PdCu5Zn6 (Cmmm)

The starting structure is a calculated one from the Alexandria database (agm003676672).

Method
We optimised the atoms and lattice with plane-wave r2SCAN in our DFT code, keeping the symmetry. We then ran the hybrid HSE06 (our DFT code) on the result. For comparison we relaxed it with PBEsol (our DFT code) and the machine-learned potential PET-MAD-S 1.6.

Computing times, on virtual CPUs of a shared AMD EPYC server
Method | k-points | One run
r2SCAN (our DFT code) | 9×9×5 | 2.1 min on 1 CPU
r2SCAN (VASP) | 9×9×5 | not given
PBEsol (our DFT code) | 9×9×5 | 80 s on 1 CPU
r2SCAN+D3(BJ) (our DFT code) | 9×9×5 | 83 s on 1 CPU
HSE06 (our DFT code) | 9×9×5 | 63 s on 16 CPUs
HISS (our DFT code) | 9×9×5 | 53 s on 16 CPUs
PET-MAD-S 1.6 | n/a | under 1 s on 1 CPU
One run is the wall time to compute the 12-atom cell from scratch, at fixed geometry with those k-points, plus any analysis of its bands, orbitals and charges, which differs between methods.

HSE06 tends to make a metal's bands too wide and its moments too large, so a GGA is often nearer to measurement. The density of states is a broadened average over interpolated bands, and can be 20% or more from the value at the Fermi level itself.

Structure
Orthorhombic, Cmmm (No. 65), with a = 3.838 Å, b = 11.552 Å, c = 6.899 Å
Cu 2d (0, 0, 1/2), 4i (0, 0.3288, 0), 4j (0, 0.3319, 1/2)
Zn 4l (0, 1/2, 0.256), 8n (0, 0.1675, 0.254)
Pd 2a (0, 0, 0)

Properties
Property | r2SCAN | HSE06 | PBEsol | PET-MAD-S 1.6
Formation energy (eV/atom) | −0.176 | n/a | −0.173 | −0.190
Volume per atom (Å³) | 12.74 | n/a | 12.58 | 12.76
Bulk modulus (GPa) | n/a | n/a | 141 | 118
Density of states within 0.4 eV of E_F (states/eV per atom) | 0.27 | 0.22 | 0.28 | n/a
Highest phonon at Γ (cm⁻¹) | n/a | n/a | 225 | 217

It has no band gap in r2SCAN. It has none in HSE06 or HISS either.

Stability
At 0 K, PBEsol finds no imaginary vibration at the zone centre.